Crystal record: ZrTi3Co4Sb4 (P-43m)

This crystal was built from TiCoSb (F-43m) by replacing 25% of the Ti by Zr in an ordered pattern.

Our DFT code relaxed the cell in r2SCAN, with our DFT code's soft PAW datasets, plane waves to 500 eV, Gaussian smearing of 0.02 eV. A copy was also relaxed with PBEsol (our DFT code).

Computing times, on virtual CPUs of a shared Intel Xeon (Granite Rapids) server
Method | k-points | One run
r2SCAN (our DFT code) | 4×4×4 | 77 s on 1 CPU
r2SCAN (VASP) | 4×4×4 | not given
PBEsol (our DFT code) | 4×4×4 | 45 s on 1 CPU
LAK (VASP) | 4×4×4 | not given
One run is the wall time to compute the 12-atom cell from scratch, at fixed geometry with those k-points, plus any analysis of its bands, orbitals and charges, which differs between methods.

The properties listed below are for a state with no moment on Co.

The crystal is cubic (P-43m). Its primitive cell in JSON:
{"lattice_angstrom": [[-4.1801, 0.0, 4.1801], [0.0, -5.9116, 0.0], [4.1801, 0.0, 4.1801]], "species": ["Zr", "Ti", "Ti", "Ti", "Co", "Co", "Co", "Co", "Sb", "Sb", "Sb", "Sb"], "fractional": [[0.0, 0.0, 0.0], [0.0, 0.5, 0.5], [0.5, 0.0, 0.5], [0.5, 0.5, 0.0], [0.7463, 0.2537, 0.7463], [0.7463, 0.7463, 0.2537], [0.2537, 0.2537, 0.2537], [0.2537, 0.7463, 0.7463], [0.5, 0.5, 0.5], [0.5, 0.0, 0.0], [0.0, 0.5, 0.0], [0.0, 0.0, 0.5]]}

At 0 K, PBEsol finds no imaginary vibration at the zone centre. Its r2SCAN energy of mixing from TiCoSb and ZrCoSb in the F-43m structure is +15 meV/atom.

Band gap (eV): r2SCAN gives 1.15, PBEsol gives 1.03
Formation energy (eV/atom): r2SCAN gives −0.684, PBEsol gives −0.729
Volume per atom (Å³): r2SCAN gives 17.22, PBEsol gives 16.89
Bulk modulus (GPa): PBEsol gives 155

In r2SCAN the gap is indirect; the valence edge is mainly Co d; the conduction edge is mainly Co d and Ti d. The hybrid HSE03 in the program VASP has no result, as it failed a test of convergence.